Relaxed structures: Al2SnTe

In Al2SnTe, one Sn atom in 8 was replaced by Ge, Sb or Bi. All runs used one cell of 32 atoms, in which the atoms and the lattice relaxed.

Ge substituting for Sn in Al2SnTe (I-42d), 1 in 8, relaxed in r2SCAN (VASP):
{"group": "I-4", "cell": {"a": 8.761, "c": 24.879}, "sites": [["Al", "8g", 0.0073, 0.7569, 0.0625], ["Al", "8g", 0.0081, 0.2616, 0.8144], ["Al", "8g", 0.0086, 0.2568, 0.312], ["Al", "8g", 0.01, 0.7714, 0.5589], ["Ge", "2b", 0, 0, 0.5], ["Sn", "2a", 0, 0, 0], ["Sn", "2c", 0, 0.5, 0.25], ["Sn", "2d", 0, 0.5, 0.75], ["Sn", "8g", 0.2475, 0.2476, 0.3763], ["Te", "4e", 0, 0, 0.2477], ["Te", "4f", 0, 0.5, 0.5002], ["Te", "8g", 0.2464, 0.2467, 0.6237]]}

Ge substituting for Sn in Al2SnTe (I-42d), 1 in 8, relaxed in PBEsol (VASP):
{"group": "I-4", "cell": {"a": 8.739, "c": 24.778}, "sites": [["Al", "8g", 0.0069, 0.7565, 0.0625], ["Al", "8g", 0.0076, 0.2613, 0.8144], ["Al", "8g", 0.0083, 0.2563, 0.312], ["Al", "8g", 0.0096, 0.7708, 0.5589], ["Ge", "2b", 0, 0, 0.5], ["Sn", "2a", 0, 0, 0], ["Sn", "2c", 0, 0.5, 0.25], ["Sn", "2d", 0, 0.5, 0.75], ["Sn", "8g", 0.2475, 0.2476, 0.3763], ["Te", "4e", 0, 0, 0.2475], ["Te", "4f", 0, 0.5, 0.5004], ["Te", "8g", 0.2462, 0.2465, 0.6237]]}

Sb substituting for Sn in Al2SnTe (I-42d), 1 in 8, relaxed in r2SCAN (VASP):
{"group": "I-4", "cell": {"a": 8.845, "c": 24.804}, "sites": [["Al", "8g", 0.0074, 0.2566, 0.3115], ["Al", "8g", 0.0082, 0.7593, 0.0625], ["Al", "8g", 0.0089, 0.2608, 0.8134], ["Al", "8g", 0.0093, 0.7542, 0.5631], ["Sb", "2b", 0, 0, 0.5], ["Sn", "2a", 0, 0, 0], ["Sn", "2c", 0, 0.5, 0.25], ["Sn", "2d", 0, 0.5, 0.75], ["Sn", "8g", 0.247, 0.251, 0.375], ["Te", "4e", 0, 0, 0.2483], ["Te", "4f", 0, 0.5, 0.0005], ["Te", "8g", 0.2484, 0.7509, 0.3757]]}

Sb substituting for Sn in Al2SnTe (I-42d), 1 in 8, relaxed in PBEsol (VASP):
{"group": "I-4", "cell": {"a": 8.815, "c": 24.781}, "sites": [["Al", "8g", 0.0063, 0.2559, 0.3114], ["Al", "8g", 0.0077, 0.759, 0.0627], ["Al", "8g", 0.0086, 0.2608, 0.8135], ["Al", "8g", 0.0096, 0.7535, 0.5633], ["Sb", "2b", 0, 0, 0.5], ["Sn", "2a", 0, 0, 0], ["Sn", "2c", 0, 0.5, 0.25], ["Sn", "2d", 0, 0.5, 0.75], ["Sn", "8g", 0.2463, 0.2515, 0.3747], ["Te", "4e", 0, 0, 0.2481], ["Te", "4f", 0, 0.5, 0.0008], ["Te", "8g", 0.2485, 0.7512, 0.3757]]}

Bi substituting for Sn in Al2SnTe (I-42d), 1 in 8, relaxed in r2SCAN (VASP):
{"group": "I-4", "cell": {"a": 8.849, "c": 24.989}, "sites": [["Al", "8g", 0.0069, 0.2576, 0.3118], ["Al", "8g", 0.0084, 0.7597, 0.0625], ["Al", "8g", 0.0087, 0.749, 0.5649], ["Al", "8g", 0.0097, 0.2594, 0.8124], ["Bi", "2b", 0, 0, 0.5], ["Sn", "2a", 0, 0, 0], ["Sn", "2c", 0, 0.5, 0.25], ["Sn", "2d", 0, 0.5, 0.75], ["Sn", "8g", 0.2477, 0.7479, 0.1256], ["Te", "4e", 0, 0, 0.2498], ["Te", "4f", 0, 0.5, 0.0003], ["Te", "8g", 0.2492, 0.7505, 0.875]]}

Bi substituting for Sn in Al2SnTe (I-42d), 1 in 8, relaxed in PBEsol (VASP):
{"group": "I-4", "cell": {"a": 8.825, "c": 24.885}, "sites": [["Al", "8g", 0.0058, 0.2569, 0.3117], ["Al", "8g", 0.0079, 0.7593, 0.0625], ["Al", "8g", 0.009, 0.7486, 0.565], ["Al", "8g", 0.0093, 0.2592, 0.8125], ["Bi", "2b", 0, 0, 0.5], ["Sn", "2a", 0, 0, 0], ["Sn", "2c", 0, 0.5, 0.25], ["Sn", "2d", 0, 0.5, 0.75], ["Sn", "8g", 0.2471, 0.7473, 0.1258], ["Te", "4e", 0, 0, 0.2495], ["Te", "4f", 0, 0.5, 0.0005], ["Te", "8g", 0.2491, 0.7504, 0.875]]}
